Relaxed structures: TbScGe

Films of TbScGe were cut with (001) or (100) faces. Each has the bulk's composition, and bare surfaces. The in-plane lattice was held at the bulk's, and all atoms relaxed.

TbScGe (I4/mmm), spin-polarized, relaxed in PBEsol:
{"group": "I4/mmm", "cell": {"a": 4.186, "c": 15.43}, "sites": [["Ge", "4e", 0, 0, 0.3725], ["Sc", "4c", 0, 0.5, 0], ["Tb", "4e", 0, 0, 0.1776]]}

TbScGe (I4/mmm), spin-polarized, relaxed in r2SCAN:
{"group": "I4/mmm", "cell": {"a": 4.226, "c": 15.628}, "sites": [["Ge", "4e", 0, 0, 0.3738], ["Sc", "4c", 0, 0.5, 0], ["Tb", "4e", 0, 0, 0.1784]]}

The (001) surface of TbScGe (I4/mmm), 7.7 Å film, spin-polarized, relaxed in PBEsol:
6
Lattice="4.1858 0 0 0 4.1858 0 0 0 18.4797" pbc="T T F"
Tb 2.093 2.093 6.587
Ge 0 0 7.251
Sc 2.093 0 9.24
Sc 0 2.093 9.24
Ge 0 0 11.228
Tb 2.093 2.093 11.893

The (001) surface of TbScGe (I4/mmm), 7.7 Å film, spin-polarized, relaxed in r2SCAN:
6
Lattice="4.2254 0 0 0 4.2254 0 0 0 18.4797" pbc="T T F"
Tb 2.113 2.113 6.549
Ge 0 0 7.248
Sc 2.113 0 9.24
Sc 0 2.113 9.24
Ge 0 0 11.232
Tb 2.113 2.113 11.93

The (100) surface of TbScGe (I4/mmm), 8.4 Å film, spin-polarized, relaxed in PBEsol:
24
Lattice="15.4296 0 0 0 4.1858 0 0 0 19.2786" pbc="T T F"
Sc 7.715 0 6.162
Sc 0 0 6.493
Tb 4.793 2.093 6.45
Tb 10.637 2.093 6.45
Ge 1.894 2.093 6.873
Ge 13.535 2.093 6.873
Ge 5.762 0 8.29
Ge 9.668 0 8.29
Sc 7.715 2.093 8.261
Tb 2.69 0 8.794
Tb 12.739 0 8.794
Sc 0 2.093 8.822
Sc 7.715 0 10.457
Tb 5.024 2.093 10.485
Tb 10.405 2.093 10.485
Sc 0 0 11.018
Ge 1.953 2.093 10.989
Ge 13.477 2.093 10.989
Ge 5.821 0 12.406
Ge 9.609 0 12.406
Tb 2.922 0 12.829
Tb 12.508 0 12.829
Sc 7.715 2.093 12.786
Sc 0 2.093 13.116
